Relaxed structures: CaCuO2

In CaCuO2, every Ca atom was replaced by Zn, Sr or Cd. Each began in the structure of CaCuO2, and the atoms and the lattice relaxed within its symmetry.

ZnCuO2 (P4/mmm), unstable to distortion according to a learned potential, relaxed in PBE (Quantum ESPRESSO):
{"group": "P4/mmm", "cell": {"a": 3.802, "c": 2.882}, "sites": [["Cu", "1a", 0, 0, 0], ["O", "2f", 0, 0.5, 0], ["Zn", "1d", 0.5, 0.5, 0.5]]}

SrCuO2 (P4/mmm), relaxed in PBE (Quantum ESPRESSO):
{"group": "P4/mmm", "cell": {"a": 3.951, "c": 3.478}, "sites": [["Cu", "1a", 0, 0, 0], ["O", "2f", 0, 0.5, 0], ["Sr", "1d", 0.5, 0.5, 0.5]]}

CdCuO2 (P4/mmm), unstable to distortion according to a learned potential, relaxed in PBE (Quantum ESPRESSO):
{"group": "P4/mmm", "cell": {"a": 3.885, "c": 3.18}, "sites": [["Cd", "1d", 0.5, 0.5, 0.5], ["Cu", "1a", 0, 0, 0], ["O", "2f", 0, 0.5, 0]]}

SrCuO2 (P4/mmm), held on the lattice of CaCuO2, relaxed in PBE (Quantum ESPRESSO):
{"group": "P4/mmm", "cell": {"a": 3.877, "c": 3.203}, "sites": [["Cu", "1a", 0, 0, 0], ["O", "2f", 0, 0.5, 0], ["Sr", "1d", 0.5, 0.5, 0.5]]}
